Relaxed structures: SnSiO4

In SnSiO4, every Sn atom was replaced by Ti or Pb. Each began in the structure of SnSiO4, and the atoms and the lattice relaxed within its symmetry.

SnSiO4 (P2/c), relaxed in PBEsol:
{"group": "P2/c", "cell": {"a": 4.477, "b": 5.383, "c": 4.83, "beta": 93.59}, "sites": [["O", "4g", 0.252, 0.1288, 0.1076], ["O", "4g", 0.2904, 0.4048, 0.5553], ["Si", "2f", 0.5, 0.353, 0.25], ["Sn", "2e", 0, 0.1818, 0.75]]}

SnSiO4 (P2/c), relaxed in r2SCAN+rVV10:
{"group": "P2/c", "cell": {"a": 4.457, "b": 5.357, "c": 4.813, "beta": 93.46}, "sites": [["O", "4g", 0.2517, 0.1293, 0.1076], ["O", "4g", 0.2904, 0.4038, 0.556], ["Si", "2f", 0.5, 0.3528, 0.25], ["Sn", "2e", 0, 0.181, 0.75]]}

TiSiO4 (P2/c), relaxed in r2SCAN:
{"group": "P2/c", "cell": {"a": 4.354, "b": 5.231, "c": 4.692, "beta": 92.35}, "sites": [["O", "4g", 0.244, 0.1291, 0.0968], ["O", "4g", 0.2851, 0.3909, 0.5637], ["Si", "2f", 0.5, 0.3523, 0.25], ["Ti", "2e", 0, 0.1706, 0.75]]}

TiSiO4 (P2/c), relaxed in PBEsol:
{"group": "P2/c", "cell": {"a": 4.354, "b": 5.229, "c": 4.695, "beta": 92.29}, "sites": [["O", "4g", 0.2435, 0.1286, 0.0962], ["O", "4g", 0.2843, 0.3902, 0.5642], ["Si", "2f", 0.5, 0.353, 0.25], ["Ti", "2e", 0, 0.1687, 0.75]]}

TiSiO4 (P2/c), relaxed in r2SCAN+rVV10:
{"group": "P2/c", "cell": {"a": 4.346, "b": 5.219, "c": 4.686, "beta": 92.38}, "sites": [["O", "4g", 0.2444, 0.1284, 0.0969], ["O", "4g", 0.2846, 0.3912, 0.5634], ["Si", "2f", 0.5, 0.352, 0.25], ["Ti", "2e", 0, 0.1709, 0.75]]}

PbSiO4 (P2/c), relaxed in r2SCAN:
{"group": "P2/c", "cell": {"a": 4.653, "b": 5.562, "c": 4.876, "beta": 95.63}, "sites": [["O", "4g", 0.2613, 0.1356, 0.1141], ["O", "4g", 0.2976, 0.4123, 0.544], ["Pb", "2e", 0, 0.1973, 0.75], ["Si", "2f", 0.5, 0.3579, 0.25]]}

PbSiO4 (P2/c), relaxed in PBEsol:
{"group": "P2/c", "cell": {"a": 4.659, "b": 5.566, "c": 4.891, "beta": 95.72}, "sites": [["O", "4g", 0.2621, 0.1337, 0.1146], ["O", "4g", 0.2968, 0.4136, 0.5431], ["Pb", "2e", 0, 0.1975, 0.75], ["Si", "2f", 0.5, 0.3576, 0.25]]}

PbSiO4 (P2/c), relaxed in r2SCAN+rVV10:
{"group": "P2/c", "cell": {"a": 4.641, "b": 5.534, "c": 4.871, "beta": 95.59}, "sites": [["O", "4g", 0.2613, 0.1342, 0.1142], ["O", "4g", 0.297, 0.4124, 0.5438], ["Pb", "2e", 0, 0.1972, 0.75], ["Si", "2f", 0.5, 0.3569, 0.25]]}

PbSiO4 (P2/c), held on the lattice of SnSiO4, relaxed in r2SCAN:
{"group": "P2/c", "cell": {"a": 4.466, "b": 5.371, "c": 4.82, "beta": 93.46}, "sites": [["O", "4g", 0.2628, 0.1302, 0.1141], ["O", "4g", 0.2924, 0.4133, 0.5457], ["Pb", "2e", 0, 0.1902, 0.75], ["Si", "2f", 0.5, 0.3537, 0.25]]}

PbSiO4 (P2/c), held on the lattice of SnSiO4, relaxed in PBEsol:
{"group": "P2/c", "cell": {"a": 4.477, "b": 5.383, "c": 4.83, "beta": 93.59}, "sites": [["O", "4g", 0.2637, 0.1285, 0.1139], ["O", "4g", 0.2915, 0.4148, 0.5446], ["Pb", "2e", 0, 0.1909, 0.75], ["Si", "2f", 0.5, 0.3535, 0.25]]}

PbSiO4 (P2/c), held on the lattice of SnSiO4, relaxed in r2SCAN+rVV10:
{"group": "P2/c", "cell": {"a": 4.457, "b": 5.358, "c": 4.813, "beta": 93.47}, "sites": [["O", "4g", 0.2631, 0.1292, 0.1139], ["O", "4g", 0.2918, 0.4137, 0.5451], ["Pb", "2e", 0, 0.1906, 0.75], ["Si", "2f", 0.5, 0.3532, 0.25]]}
